Crystal record: Fe2Ni3Ag3 (P4mm)

This crystal was derived from Fe2Co3Ag3 (P4mm; itself made from Ni3Fe by substitution) by replacing Co by Ni.

VASP relaxed the cell in PBE, with PBE PAW potentials (Fe, Ni, Ag), a 450 eV cutoff, Gaussian smearing of 0.1 eV. That geometry also served for LAK (VASP). A copy was also relaxed with the machine-learned potential SevenNet-l3i5.

Computing times, on virtual CPUs of a shared server
Method | k-points | One run
PBE (VASP) | 9×9×5 | 2.9 min on 6 CPUs
LAK (VASP) | 9×9×5 | 10 min on 12 CPUs
SevenNet-l3i5 | n/a | under 1 s on 1 CPU
One run is the wall time to compute the 8-atom cell from scratch, at fixed geometry with those k-points, plus any analysis of its bands, orbitals and charges, which differs between methods.

The density of states is a broadened average over interpolated bands, and can be 20% or more from the value at the Fermi level itself. The spins were started parallel, and another order may lie lower.

The crystal is tetragonal (P4mm). Its primitive cell in extended XYZ format, in Å:
8
Lattice="3.8501 0 0 0 0 -3.8501 0 7.5032 0" pbc="T T T"
Fe 0 7.241 0
Fe 0 4.11 0
Ni 1.925 7.296 -1.925
Ni 1.925 5.726 0
Ni 0 5.726 -1.925
Ag 1.925 1.77 0
Ag 0 1.77 -1.925
Ag 1.925 3.879 -1.925

At 0 K, SevenNet-l3i5 finds it unstable, with imaginary vibration at the zone centre (down to 35i cm⁻¹). In PBE it is unstable against its elements.

Method | Formation energy (eV/atom) | Spin moment per atom (μB) | Volume per atom (Å³) | Density of states at E_F (states/eV per atom)
PBE | 0.217 | 1.02 | 13.90 | 1.20
SevenNet-l3i5 | 0.168 | n/a | 13.91 | n/a
LAK | n/a | 1.09 | n/a | 0.78

It has no band gap in PBE, and the states at the Fermi level are mainly Fe d and Ni d.